Computed properties of LaTi2Si4 (I4/mmm)

This crystal was built from LaTi2Ga4 (I4/mmm) by replacing Ga by Si.

How was it computed?
r2SCAN: meta-GGA DFT (our DFT code), gave the structure
PBEsol: plane-wave DFT (our DFT code), relaxed for itself

Computing times, on virtual CPUs of a shared Intel Xeon server
Method | k-points | One run
r2SCAN (our DFT code) | 9×9×9 | 74 s on 1 CPU
PBEsol (our DFT code) | 9×9×9 | 57 s on 1 CPU
SCAN (GPAW) | 9×9×9 | not given
HSE06 (our DFT code) | 7×7×7 | 52 s on 4 CPUs
HISS (our DFT code) | 7×7×7 | 58 s on 4 CPUs
PBEsol+DMFT (w2dynamics) | 8×8×8 | not given
One run is the wall time to compute the 7-atom cell from scratch, at fixed geometry with those k-points, plus any analysis of its bands, orbitals and charges, which differs between methods. DMFT's k-points and times are for primitive cells, which can have fewer atoms, and one run covers its bands and all the iterations of its loop.

The resistivity is only the part that phonons cause in a perfect, ordered crystal, by the Boltzmann equation with harmonic phonons and no thermal expansion. In tests, half of 74 compounds measured 1.1 to 2 times r2SCAN's value, or 1.2 to 2.1 times PBEsol's, in part from their defects. A quarter measured more, carbides often several times as much, and a few about a third less than was computed. The mean over directions is the inverse of the mean conductivity, and is near a polycrystal's value.

Where are the atoms?
The crystal is tetragonal (I4/mmm). Its primitive cell in fractional coordinates:
a, b, c = 5.419, 5.419, 5.419 Å; α, β, γ = 105.21°, 105.21°, 118.39°
Ti 0.75 0.25 0.5
Ti 0.25 0.75 0.5
Si 0.3143 0.3143 0.6287
Si 0.6857 0.6857 0.3713
Si 0.3143 0.6857 0
Si 0.6857 0.3143 0
La 0 0 0

What does the calculation predict?
Method | Formation energy (eV/atom) | Volume per atom (Å³) | Resistivity from phonons at 300 K (mean over directions), in μΩ cm | Bulk modulus (GPa)
r2SCAN | −0.510 | 17.17 | n/a | n/a
PBEsol | −0.605 | 16.69 | 44.7 | 120

It has no band gap in r2SCAN, and the states at the Fermi level are mainly Ti d and Si p. It has none in HSE06 or HISS either. Dynamical mean-field theory (PBEsol+DMFT in w2dynamics; U = 3.7 eV and J = 0.57 eV on Ti d; no 4f states) describes the paramagnet at 600 K. Such results depend on U and J. The paramagnet is a Fermi liquid. It has a mass enhancement of 1.1 and no large unscreened d moment.

What is known of its stability?
At 0 K, r2SCAN finds an imaginary vibration in a supercell of 56 atoms, which may only come from too few k-points, though PBEsol finds no imaginary vibration in a supercell of 56 atoms.